Trigonal Ga2B4N3P3 from first principles

Ga2B4N3P3 was built from Al2B4N3P3 (P3m1; itself made from BN by substitution) by replacing Al by Ga.

Method
Structure relaxed by rev-vdW-DF2 in the program VASP.

Computing times, on virtual CPUs of a shared Intel Xeon server
Method | k-points | One run
rev-vdW-DF2 (VASP) | 13×13×2 | 2.7 min on 2 CPUs
r2SCAN+rVV10 (VASP) | 13×13×2 | 42 min on 1 CPU
One run is the wall time to compute the 12-atom cell from scratch, at fixed geometry with those k-points, plus any analysis of its bands, orbitals and charges, which differs between methods.

A machine-learned potential finds that this structure, once disturbed, distorts and gains at least 208 meV per atom. The formation energy's elemental references include orthorhombic P. The density of states is a broadened average over interpolated bands, and can be 20% or more from the value at the Fermi level itself.

Properties
Method | Formation energy (eV/atom) | Volume per atom (Å³) | Density of states within 0.4 eV of E_F (states/eV per atom)
rev-vdW-DF2 | 0.179 | 12.14 | 0.18

It has no band gap in rev-vdW-DF2, and the states at the Fermi level are mainly P p and B p.

Stability
In rev-vdW-DF2 it is unstable against its elements.

Structure
The crystal is trigonal (P3m1). Its primitive cell in POSCAR format:
Ga2B4N3P3
1.0
2.9596 0 0
-1.4798 2.5631 0
0 0 19.2033
B N Ga P
4 3 2 3
Direct
0 0 0.2213
0 0 0.1204
0 0 0.3858
0 0 0.9291
0.3333 0.6667 0.2327
0.6667 0.3333 0.3872
0.3333 0.6667 0.5695
0 0 0.5522
0 0 0.8215
0.6667 0.3333 0.0848
0.6667 0.3333 0.7303
0.3333 0.6667 0.9652